Relaxed structures: Ni8Al2P

A uniaxial stress strained Ni8Al2P along [100]. Positive strain is tensile. Indices refer to the conventional cell of the ordered crystal (Immm). The atoms and the rest of the lattice relaxed, so that the only stress is the imposed one.

Ni8Al2P (Immm), relaxed in r2SCAN (VASP):
{"group": "Immm", "cell": {"a": 4.0, "b": 5.082, "c": 12.114}, "sites": [["Al", "4i", 0, 0, 0.3133], ["Ni", "4h", 0, 0.2491, 0.5], ["Ni", "4j", 0, 0.5, 0.3167], ["Ni", "8l", 0, 0.258, 0.1378], ["P", "2a", 0, 0, 0]]}

Ni8Al2P (Immm), relaxed in PBEsol (VASP):
{"group": "Immm", "cell": {"a": 3.991, "b": 5.076, "c": 12.086}, "sites": [["Al", "4i", 0, 0, 0.3126], ["Ni", "4h", 0, 0.2495, 0.5], ["Ni", "4j", 0, 0.5, 0.3174], ["Ni", "8l", 0, 0.2594, 0.1374], ["P", "2a", 0, 0, 0]]}

Ni8Al2P (Immm), -1.2% uniaxial strain along [100], relaxed in r2SCAN (VASP):
{"group": "Immm", "cell": {"a": 3.952, "b": 5.096, "c": 12.157}, "sites": [["Al", "4i", 0, 0, 0.313], ["Ni", "4h", 0, 0.2488, 0.5], ["Ni", "4j", 0, 0.5, 0.3161], ["Ni", "8l", 0, 0.2579, 0.1374], ["P", "2a", 0, 0, 0]]}

Ni8Al2P (Immm), -1.2% uniaxial strain along [100], relaxed in PBEsol (VASP):
{"group": "Immm", "cell": {"a": 3.943, "b": 5.09, "c": 12.127}, "sites": [["Al", "4i", 0, 0, 0.3122], ["Ni", "4h", 0, 0.2491, 0.5], ["Ni", "4j", 0, 0.5, 0.3169], ["Ni", "8l", 0, 0.2594, 0.137], ["P", "2a", 0, 0, 0]]}

Ni8Al2P (Immm), +1.2% uniaxial strain along [100], relaxed in r2SCAN (VASP):
{"group": "Immm", "cell": {"a": 4.048, "b": 5.069, "c": 12.075}, "sites": [["Al", "4i", 0, 0, 0.3135], ["Ni", "4h", 0, 0.2494, 0.5], ["Ni", "4j", 0, 0.5, 0.3173], ["Ni", "8l", 0, 0.2581, 0.1381], ["P", "2a", 0, 0, 0]]}

Ni8Al2P (Immm), +1.2% uniaxial strain along [100], relaxed in PBEsol (VASP):
{"group": "Immm", "cell": {"a": 4.039, "b": 5.062, "c": 12.049}, "sites": [["Al", "4i", 0, 0, 0.313], ["Ni", "4h", 0, 0.2498, 0.5], ["Ni", "4j", 0, 0.5, 0.3179], ["Ni", "8l", 0, 0.2595, 0.1377], ["P", "2a", 0, 0, 0]]}

Ni8Al2P (Immm), +2.4% uniaxial strain along [100], relaxed in r2SCAN (VASP):
{"group": "Immm", "cell": {"a": 4.096, "b": 5.057, "c": 12.04}, "sites": [["Al", "4i", 0, 0, 0.3138], ["Ni", "4h", 0, 0.2497, 0.5], ["Ni", "4j", 0, 0.5, 0.3178], ["Ni", "8l", 0, 0.2582, 0.1383], ["P", "2a", 0, 0, 0]]}

Ni8Al2P (Immm), +2.4% uniaxial strain along [100], relaxed in PBEsol (VASP):
{"group": "Immm", "cell": {"a": 4.087, "b": 5.049, "c": 12.015}, "sites": [["Al", "4i", 0, 0, 0.3133], ["Ni", "4h", 0, 0.2502, 0.5], ["Ni", "4j", 0, 0.5, 0.3183], ["Ni", "8l", 0, 0.2595, 0.138], ["P", "2a", 0, 0, 0]]}

Ni8Al2P (Immm), +2.4% uniaxial strain along [100], other dimensions held, relaxed in r2SCAN (VASP):
{"group": "Immm", "cell": {"a": 4.096, "b": 5.082, "c": 12.113}, "sites": [["Al", "4i", 0, 0, 0.3139], ["Ni", "4h", 0, 0.2503, 0.5], ["Ni", "4j", 0, 0.5, 0.3173], ["Ni", "8l", 0, 0.2576, 0.1383], ["P", "2a", 0, 0, 0]]}

Ni8Al2P (Immm), +2.4% uniaxial strain along [100], other dimensions held, relaxed in PBEsol (VASP):
{"group": "Immm", "cell": {"a": 4.087, "b": 5.075, "c": 12.086}, "sites": [["Al", "4i", 0, 0, 0.3134], ["Ni", "4h", 0, 0.2509, 0.5], ["Ni", "4j", 0, 0.5, 0.3179], ["Ni", "8l", 0, 0.2589, 0.1379], ["P", "2a", 0, 0, 0]]}
